Relaxed structures: WFe2Ni

Biaxial strain was applied to WFe2Ni in the (001) plane. Positive strain is tensile. The atoms and the rest of the lattice relaxed, so that the only stress is the imposed one.

WFe2Ni (P4/mmm), spin-polarized, relaxed in LDA (our DFT code) (doubtful):
{"group": "P4/mmm", "cell": {"a": 3.593, "c": 3.419}, "sites": [["Fe", "2e", 0, 0.5, 0.5], ["Ni", "1c", 0.5, 0.5, 0], ["W", "1a", 0, 0, 0]]}

WFe2Ni (P4/mmm), -1.6% biaxial strain in the (001) plane, spin-polarized, relaxed in PBEsol (VASP):
{"group": "P4/mmm", "cell": {"a": 3.551, "c": 3.584}, "sites": [["Fe", "2e", 0, 0.5, 0.5], ["Ni", "1c", 0.5, 0.5, 0], ["W", "1a", 0, 0, 0]]}

WFe2Ni (P4/mmm), -1.6% biaxial strain in the (001) plane, spin-polarized, relaxed in LDA (our DFT code) (doubtful):
{"group": "P4/mmm", "cell": {"a": 3.536, "c": 3.482}, "sites": [["Fe", "2e", 0, 0.5, 0.5], ["Ni", "1c", 0.5, 0.5, 0], ["W", "1a", 0, 0, 0]]}

WFe2Ni (P4/mmm), -1.6% biaxial strain in the (001) plane, spin-polarized, relaxed in r2SCAN (our DFT code):
{"group": "P4/mmm", "cell": {"a": 3.543, "c": 3.731}, "sites": [["Fe", "2e", 0, 0.5, 0.5], ["Ni", "1c", 0.5, 0.5, 0], ["W", "1a", 0, 0, 0]]}

WFe2Ni (P4/mmm), -0.8% biaxial strain in the (001) plane, spin-polarized, relaxed in PBEsol (VASP):
{"group": "P4/mmm", "cell": {"a": 3.58, "c": 3.551}, "sites": [["Fe", "2e", 0, 0.5, 0.5], ["Ni", "1c", 0.5, 0.5, 0], ["W", "1a", 0, 0, 0]]}

WFe2Ni (P4/mmm), -0.8% biaxial strain in the (001) plane, spin-polarized, relaxed in LDA (our DFT code) (doubtful):
{"group": "P4/mmm", "cell": {"a": 3.565, "c": 3.451}, "sites": [["Fe", "2e", 0, 0.5, 0.5], ["Ni", "1c", 0.5, 0.5, 0], ["W", "1a", 0, 0, 0]]}

WFe2Ni (P4/mmm), -0.8% biaxial strain in the (001) plane, spin-polarized, relaxed in r2SCAN (our DFT code):
{"group": "P4/mmm", "cell": {"a": 3.572, "c": 3.697}, "sites": [["Fe", "2e", 0, 0.5, 0.5], ["Ni", "1c", 0.5, 0.5, 0], ["W", "1a", 0, 0, 0]]}

WFe2Ni (P4/mmm), +0.8% biaxial strain in the (001) plane, spin-polarized, relaxed in PBEsol (VASP) (doubtful):
{"group": "P4/mmm", "cell": {"a": 3.638, "c": 3.48}, "sites": [["Fe", "2e", 0, 0.5, 0.5], ["Ni", "1c", 0.5, 0.5, 0], ["W", "1a", 0, 0, 0]]}

WFe2Ni (P4/mmm), +0.8% biaxial strain in the (001) plane, spin-polarized, relaxed in LDA (our DFT code) (doubtful):
{"group": "P4/mmm", "cell": {"a": 3.622, "c": 3.387}, "sites": [["Fe", "2e", 0, 0.5, 0.5], ["Ni", "1c", 0.5, 0.5, 0], ["W", "1a", 0, 0, 0]]}

WFe2Ni (P4/mmm), +0.8% biaxial strain in the (001) plane, spin-polarized, relaxed in r2SCAN (our DFT code) (doubtful):
{"group": "P4/mmm", "cell": {"a": 3.629, "c": 3.622}, "sites": [["Fe", "2e", 0, 0.5, 0.5], ["Ni", "1c", 0.5, 0.5, 0], ["W", "1a", 0, 0, 0]]}

WFe2Ni (P4/mmm), +1.6% biaxial strain in the (001) plane, spin-polarized, relaxed in PBEsol (VASP) (doubtful):
{"group": "P4/mmm", "cell": {"a": 3.667, "c": 3.442}, "sites": [["Fe", "2e", 0, 0.5, 0.5], ["Ni", "1c", 0.5, 0.5, 0], ["W", "1a", 0, 0, 0]]}

WFe2Ni (P4/mmm), +1.6% biaxial strain in the (001) plane, spin-polarized, relaxed in LDA (our DFT code) (doubtful):
{"group": "P4/mmm", "cell": {"a": 3.651, "c": 3.355}, "sites": [["Fe", "2e", 0, 0.5, 0.5], ["Ni", "1c", 0.5, 0.5, 0], ["W", "1a", 0, 0, 0]]}

WFe2Ni (P4/mmm), +1.6% biaxial strain in the (001) plane, spin-polarized, relaxed in r2SCAN (our DFT code) (doubtful):
{"group": "P4/mmm", "cell": {"a": 3.658, "c": 3.585}, "sites": [["Fe", "2e", 0, 0.5, 0.5], ["Ni", "1c", 0.5, 0.5, 0], ["W", "1a", 0, 0, 0]]}

WFe2Ni (P4/mmm), +1.6% biaxial strain in the (001) plane, other dimensions held, spin-polarized, relaxed in PBEsol (VASP) (doubtful):
{"group": "P4/mmm", "cell": {"a": 3.667, "c": 3.517}, "sites": [["Fe", "2e", 0, 0.5, 0.5], ["Ni", "1c", 0.5, 0.5, 0], ["W", "1a", 0, 0, 0]]}

WFe2Ni (P4/mmm), +1.6% biaxial strain in the (001) plane, other dimensions held, spin-polarized, relaxed in LDA (our DFT code) (doubtful):
{"group": "P4/mmm", "cell": {"a": 3.651, "c": 3.419}, "sites": [["Fe", "2e", 0, 0.5, 0.5], ["Ni", "1c", 0.5, 0.5, 0], ["W", "1a", 0, 0, 0]]}

WFe2Ni (P4/mmm), +1.6% biaxial strain in the (001) plane, other dimensions held, spin-polarized, relaxed in r2SCAN (our DFT code):
{"group": "P4/mmm", "cell": {"a": 3.658, "c": 3.66}, "sites": [["Fe", "2e", 0, 0.5, 0.5], ["Ni", "1c", 0.5, 0.5, 0], ["W", "1a", 0, 0, 0]]}
